Relaxed structures: Rb2Pd3Se4

Films of Rb2Pd3Se4 with (010) faces were cut to different thicknesses. Each has the bulk's composition, and bare surfaces. Indices refer to the conventional cell of the ordered crystal (Fddd). The in-plane lattice was held at the bulk's, and all atoms relaxed.

The (010) surface of Rb2Pd3Se4 (Fddd), 5.5 Å film, relaxed in PBEsol (VASP):
18
Lattice="13.8638 0.0009 0 -1.4526 6.1772 0 0 0 17.6281" pbc="T T F"
Se 5.036 2.829 6.933
Se 7.375 3.349 6.933
Pd -0.726 3.089 6.952
Rb 2.346 0.392 7.128
Rb 10.065 5.786 7.128
Pd 6.608 1.47 8.262
Pd 5.803 4.708 8.262
Se 11.349 2.737 8.449
Se 1.062 3.441 8.449
Se 8.721 0.353 9.179
Se 3.691 5.825 9.179
Pd 13.461 1.62 9.366
Pd -1.05 4.558 9.366
Rb 3.86 2.697 10.5
Rb 8.552 3.481 10.5
Pd 6.932 0 10.676
Se 1.17 0.26 10.695
Se 11.241 5.918 10.695
